Relaxed structures: Cr3Fe3Ni2C2

A uniaxial stress strained Cr3Fe3Ni2C2 along [110]. Positive strain is tensile. The atoms and the rest of the lattice relaxed, so that the only stress is the imposed one.

Cr3Fe3Ni2C2 (P-4m2), spin-polarized, relaxed in PBEsol (Quantum ESPRESSO) (doubtful):
{"group": "P-4m2", "cell": {"a": 3.726, "c": 7.472}, "sites": [["C", "2f", 0.5, 0.5, 0.2528], ["Cr", "1b", 0.5, 0.5, 0], ["Cr", "2g", 0, 0.5, 0.257], ["Fe", "1c", 0.5, 0.5, 0.5], ["Fe", "2g", 0, 0.5, 0.7408], ["Ni", "1a", 0, 0, 0], ["Ni", "1d", 0, 0, 0.5]]}

Cr3Fe3Ni2C2 (P-4m2), -1.6% uniaxial strain along [110], spin-polarized, relaxed in PBEsol (Quantum ESPRESSO) (doubtful):
{"group": "C222", "cell": {"a": 5.185, "b": 5.311, "c": 7.485}, "sites": [["C", "4j", 0, 0.5, 0.2528], ["Cr", "2b", 0, 0.5, 0], ["Cr", "4k", 0.25, 0.25, 0.2574], ["Fe", "2c", 0, 0.5, 0.5], ["Fe", "4k", 0.25, 0.25, 0.7412], ["Ni", "2a", 0, 0, 0], ["Ni", "2d", 0, 0, 0.5]]}

Cr3Fe3Ni2C2 (P-4m2), -0.8% uniaxial strain along [110], spin-polarized, relaxed in PBEsol (Quantum ESPRESSO) (doubtful):
{"group": "C222", "cell": {"a": 5.228, "b": 5.29, "c": 7.479}, "sites": [["C", "4j", 0, 0.5, 0.2528], ["Cr", "2b", 0, 0.5, 0], ["Cr", "4k", 0.25, 0.25, 0.2572], ["Fe", "2c", 0, 0.5, 0.5], ["Fe", "4k", 0.25, 0.25, 0.7411], ["Ni", "2a", 0, 0, 0], ["Ni", "2d", 0, 0, 0.5]]}

Cr3Fe3Ni2C2 (P-4m2), +0.8% uniaxial strain along [110], spin-polarized, relaxed in PBEsol (Quantum ESPRESSO) (doubtful):
{"group": "C222", "cell": {"a": 5.252, "b": 5.312, "c": 7.466}, "sites": [["C", "4j", 0, 0.5, 0.2529], ["Cr", "2b", 0, 0.5, 0], ["Cr", "4k", 0.25, 0.25, 0.7431], ["Fe", "2c", 0, 0.5, 0.5], ["Fe", "4k", 0.25, 0.25, 0.2591], ["Ni", "2a", 0, 0, 0], ["Ni", "2d", 0, 0, 0.5]]}

Cr3Fe3Ni2C2 (P-4m2), +1.6% uniaxial strain along [110], spin-polarized, relaxed in PBEsol (Quantum ESPRESSO) (doubtful):
{"group": "C222", "cell": {"a": 5.233, "b": 5.354, "c": 7.458}, "sites": [["C", "4j", 0, 0.5, 0.2529], ["Cr", "2b", 0, 0.5, 0], ["Cr", "4k", 0.25, 0.25, 0.7431], ["Fe", "2c", 0, 0.5, 0.5], ["Fe", "4k", 0.25, 0.25, 0.2591], ["Ni", "2a", 0, 0, 0], ["Ni", "2d", 0, 0, 0.5]]}

Cr3Fe3Ni2C2 (P-4m2), +1.6% uniaxial strain along [110], other dimensions held, spin-polarized, relaxed in PBEsol (Quantum ESPRESSO) (doubtful):
{"group": "C222", "cell": {"a": 5.27, "b": 5.354, "c": 7.472}, "sites": [["C", "4j", 0, 0.5, 0.253], ["Cr", "2b", 0, 0.5, 0], ["Cr", "4k", 0.25, 0.25, 0.7433], ["Fe", "2c", 0, 0.5, 0.5], ["Fe", "4k", 0.25, 0.25, 0.2597], ["Ni", "2a", 0, 0, 0], ["Ni", "2d", 0, 0, 0.5]]}
